Relaxed structures: Zn6S2Te3Se

Hydrostatic pressure was applied to Zn6S2Te3Se. The atoms and the lattice relaxed at each pressure.

Zn6S2Te3Se (P1), at 1 GPa, relaxed in HSE06 (VASP):
12
Lattice="3.5485 -6.1481 0.0041 3.5484 6.1481 0.003 -2.3554 -0.0006 6.6785" pbc="T T T"
Zn 3.498 3.273 0.01
Zn 3.75 -1.022 0.153
Te 2.398 -3.134 0.892
S 5.955 -0.995 0.908
Te 2.39 1.076 0.892
Zn 2.285 5.188 3.299
Zn 2.414 -3.282 3.507
Zn 2.517 1.142 3.511
Te 1.222 -1.038 4.227
S 4.766 0.953 4.236
Se 1.219 3.137 4.228
Zn 1.148 -5.301 6.604

Zn6S2Te3Se (P1), at 1 GPa, relaxed in PBEsol (VASP):
12
Lattice="3.5076 -6.0762 0.0043 3.5073 6.076 0.003 -2.3279 -0.0007 6.601" pbc="T T T"
Zn 3.455 3.244 0.01
Zn 3.708 -1.01 0.157
Te 2.37 -3.099 0.883
S 5.886 -0.98 0.899
Te 2.361 1.068 0.882
Zn 2.258 5.13 3.253
Zn 2.385 -3.253 3.471
Zn 2.492 1.128 3.474
Te 1.208 -1.03 4.178
S 4.711 0.936 4.187
Se 1.206 3.102 4.177
Zn 1.135 -5.242 6.522

Zn6S2Te3Se (P1), at 1 GPa, relaxed in r2SCAN (VASP):
12
Lattice="3.5314 -6.1112 0.0014 3.5306 6.1107 0.0014 -2.3479 0.0001 6.6447" pbc="T T T"
Zn 3.475 3.259 0.005
Zn 3.726 -1.015 0.155
Te 2.381 -3.117 0.887
S 5.92 -0.989 0.898
Te 2.374 1.073 0.887
Zn 2.276 5.16 3.274
Zn 2.406 -3.267 3.489
Zn 2.511 1.135 3.494
Te 1.217 -1.034 4.205
S 4.744 0.944 4.212
Se 1.215 3.12 4.203
Zn 1.133 -5.272 6.566

Zn6S2Te3Se (P1), at 2 GPa, relaxed in HSE06 (VASP):
12
Lattice="3.5303 -6.1167 0.0044 3.5301 6.1166 0.0032 -2.3428 -0.0006 6.6439" pbc="T T T"
Zn 3.476 3.257 0.01
Zn 3.73 -1.017 0.155
Te 2.384 -3.12 0.887
S 5.925 -0.99 0.906
Te 2.375 1.071 0.888
Zn 2.276 5.162 3.28
Zn 2.403 -3.266 3.49
Zn 2.506 1.139 3.495
Te 1.217 -1.033 4.205
S 4.743 0.947 4.213
Se 1.215 3.123 4.205
Zn 1.141 -5.276 6.566

Zn6S2Te3Se (P1), at 2 GPa, relaxed in PBEsol (VASP):
12
Lattice="3.4906 -6.0458 0.0043 3.4901 6.0454 0.0025 -2.3171 -0.0009 6.5683" pbc="T T T"
Zn 3.439 3.23 0.009
Zn 3.69 -1.004 0.156
Te 2.358 -3.085 0.879
S 5.858 -0.974 0.896
Te 2.349 1.065 0.878
Zn 2.247 5.104 3.235
Zn 2.373 -3.239 3.455
Zn 2.48 1.124 3.458
Te 1.201 -1.025 4.156
S 4.688 0.929 4.165
Se 1.2 3.088 4.155
Zn 1.129 -5.218 6.487

Zn6S2Te3Se (P1), at 2 GPa, relaxed in r2SCAN (VASP):
12
Lattice="3.514 -6.0814 0.003 3.5117 6.0801 0.0007 -2.3349 -0.0008 6.6112" pbc="T T T"
Zn 3.455 3.24 0.014
Zn 3.71 -1.011 0.151
Te 2.372 -3.105 0.88
S 5.892 -0.984 0.898
Te 2.359 1.064 0.886
Zn 2.261 5.134 3.258
Zn 2.395 -3.249 3.469
Zn 2.496 1.132 3.482
Te 1.21 -1.029 4.182
S 4.721 0.94 4.187
Se 1.208 3.106 4.187
Zn 1.131 -5.251 6.525

Zn6S2Te3Se (P1), at 4 GPa, relaxed in HSE06 (VASP):
12
Lattice="3.4978 -6.0584 0.0042 3.4975 6.0582 0.0026 -2.3218 -0.0008 6.5805" pbc="T T T"
Zn 3.449 3.231 0.009
Zn 3.694 -1.007 0.154
Te 2.364 -3.092 0.881
S 5.871 -0.979 0.897
Te 2.354 1.065 0.88
Zn 2.252 5.112 3.243
Zn 2.38 -3.241 3.461
Zn 2.482 1.13 3.465
Te 1.202 -1.025 4.161
S 4.698 0.934 4.172
Se 1.203 3.095 4.164
Zn 1.134 -5.228 6.501

Zn6S2Te3Se (P1), at 4 GPa, relaxed in PBEsol (VASP):
12
Lattice="3.4597 -5.9907 0.004 3.4588 5.9902 0.0021 -2.297 -0.0009 6.5089" pbc="T T T"
Zn 3.408 3.205 0.007
Zn 3.656 -0.994 0.157
Te 2.337 -3.059 0.871
S 5.806 -0.964 0.89
Te 2.325 1.058 0.87
Zn 2.229 5.057 3.203
Zn 2.352 -3.215 3.426
Zn 2.457 1.117 3.429
Te 1.19 -1.018 4.117
S 4.646 0.917 4.126
Se 1.19 3.061 4.116
Zn 1.118 -5.173 6.424

Zn6S2Te3Se (P1), at 4 GPa, relaxed in r2SCAN (VASP):
12
Lattice="3.4839 -6.0256 0.0023 3.4811 6.024 -0.0009 -2.3168 -0.0012 6.5512" pbc="T T T"
Zn 3.437 3.225 0.011
Zn 3.677 -0.999 0.148
Te 2.357 -3.074 0.877
S 5.843 -0.968 0.888
Te 2.345 1.064 0.873
Zn 2.232 5.078 3.223
Zn 2.367 -3.233 3.445
Zn 2.47 1.119 3.448
Te 1.192 -1.025 4.139
S 4.673 0.921 4.149
Se 1.193 3.073 4.147
Zn 1.127 -5.198 6.466
